Computed properties of Cu4InGa3O8 (P-3m1)

The starting structure is that of CuGaO2 (P6_3/mmc), with 1/4 of the Ga replaced by In in one ordered arrangement.

Our DFT code relaxed the cell in PBEsol, with our DFT code's soft PAW datasets, plane waves to 420 eV, Gaussian smearing of 0.02 eV. A copy was also relaxed with the machine-learned potential SevenNet-0+D3(BJ).

Computing times, on virtual CPUs of a shared Intel Xeon (Granite Rapids) server
Method | k-points | One run
PBEsol (our DFT code) | 9×9×1 | 48 s on 1 CPU
r2SCAN (VASP) | 9×9×1 | not given
SevenNet-0+D3(BJ) | n/a | under 1 s on 1 CPU
One run is the wall time to compute the 16-atom cell from scratch, at fixed geometry with those k-points, plus any analysis of its bands, orbitals and charges, which differs between methods.

The crystal is trigonal (P-3m1). Its primitive cell in extended XYZ format, in Å:
16
Lattice="3.0499 0 0 -1.5249 2.6413 0 0 0 22.9584" pbc="T T T"
O 0 1.761 21.976
O 1.525 0.88 4.655
O 0 1.761 18.304
O 1.525 0.88 0.982
O 0 1.761 10.285
O 1.525 0.88 16.339
O 0 1.761 6.619
O 1.525 0.88 12.673
Cu 1.525 0.88 2.819
Cu 0 1.761 20.14
Cu 1.525 0.88 14.503
Cu 0 1.761 8.455
Ga 0 0 17.321
Ga 0 0 0
Ga 0 0 5.637
In 0 0 11.479

In has 6 O at 2.13 Å; Ga has 6 O at 2.02 Å.

At 0 K, PBEsol finds no imaginary vibration at the zone centre.

Formation energy (eV/atom): PBEsol gives −1.284, SevenNet-0+D3(BJ) gives −1.289
Bulk modulus (GPa): PBEsol gives 156, SevenNet-0+D3(BJ) gives 142
Shear modulus (GPa): PBEsol gives 52, SevenNet-0+D3(BJ) gives 36